Relaxed structures: GaAlN2

In GaAlN2, one Al atom in 8 (site 2 of 2) was replaced by Sc, Zn or Pb. All runs used one cell of 32 atoms, in which the atoms and the lattice relaxed.

Sc substituting for Al (site 2 of 2) in GaAlN2 (P3m1), 1 in 8, relaxed in PBEsol (VASP):
{"group": "P3m1", "cell": {"a": 6.344, "c": 10.223}, "sites": [["Al", "1c", "2/3", "1/3", 0.7528], ["Al", "3d", 0.0025, 0.5013, 0.9959], ["Al", "3d", 0.1687, 0.3374, 0.7503], ["Ga", "1a", 0, 0, 0.5038], ["Ga", "1c", "2/3", "1/3", 0.2464], ["Ga", "3d", 0.168, 0.336, 0.2509], ["Ga", "3d", 0.5008, 0.0016, 0.5035], ["N", "1a", 0, 0, 0.1974], ["N", "1a", 0, 0, 0.6987], ["N", "1c", "2/3", "1/3", 0.4384], ["N", "1c", "2/3", "1/3", 0.94], ["N", "3d", 0.0007, 0.5003, 0.1833], ["N", "3d", 0.1673, 0.3346, 0.4424], ["N", "3d", 0.1762, 0.3525, 0.9345], ["N", "3d", 0.501, 0.002, 0.6947], ["Sc", "1a", 0, 0, 0.9958]]}

Zn substituting for Al (site 2 of 2) in GaAlN2 (P3m1), 1 in 8, relaxed in PBEsol (VASP):
{"group": "P3m1", "cell": {"a": 6.299, "c": 10.252}, "sites": [["Al", "1c", "2/3", "1/3", 0.753], ["Al", "3d", 0.167, 0.3341, 0.7523], ["Al", "3d", 0.5001, 0.0002, 0.997], ["Ga", "1a", 0, 0, 0.5037], ["Ga", "1c", "2/3", "1/3", 0.248], ["Ga", "3d", 0.1671, 0.3342, 0.2494], ["Ga", "3d", 0.5004, 0.0007, 0.5042], ["N", "1a", 0, 0, 0.1928], ["N", "1a", 0, 0, 0.6949], ["N", "1c", "2/3", "1/3", 0.4386], ["N", "1c", "2/3", "1/3", 0.9392], ["N", "3d", 0.0001, 0.5, 0.1834], ["N", "3d", 0.1673, 0.3346, 0.4403], ["N", "3d", 0.1739, 0.3478, 0.9356], ["N", "3d", 0.5006, 0.0013, 0.6944], ["Zn", "1a", 0, 0, 0.9995]]}

Pb substituting for Al (site 2 of 2) in GaAlN2 (P3m1), 1 in 8, relaxed in PBEsol (VASP):
{"group": "P3m1", "cell": {"a": 6.37, "c": 10.362}, "sites": [["Al", "1c", "2/3", "1/3", 0.7521], ["Al", "3d", 0.0022, 0.5011, 0.9953], ["Al", "3d", 0.1692, 0.3385, 0.7457], ["Ga", "1a", 0, 0, 0.5013], ["Ga", "1c", "2/3", "1/3", 0.2456], ["Ga", "3d", 0.1708, 0.3415, 0.2562], ["Ga", "3d", 0.5017, 0.0035, 0.5043], ["N", "1a", 0, 0, 0.2228], ["N", "1a", 0, 0, 0.6952], ["N", "1c", "2/3", "1/3", 0.4357], ["N", "1c", "2/3", "1/3", 0.9393], ["N", "3d", 0.0019, 0.501, 0.1821], ["N", "3d", 0.169, 0.338, 0.4448], ["N", "3d", 0.1856, 0.3711, 0.927], ["N", "3d", 0.5022, 0.0045, 0.6924], ["Pb", "1a", 0, 0, 0.005]]}
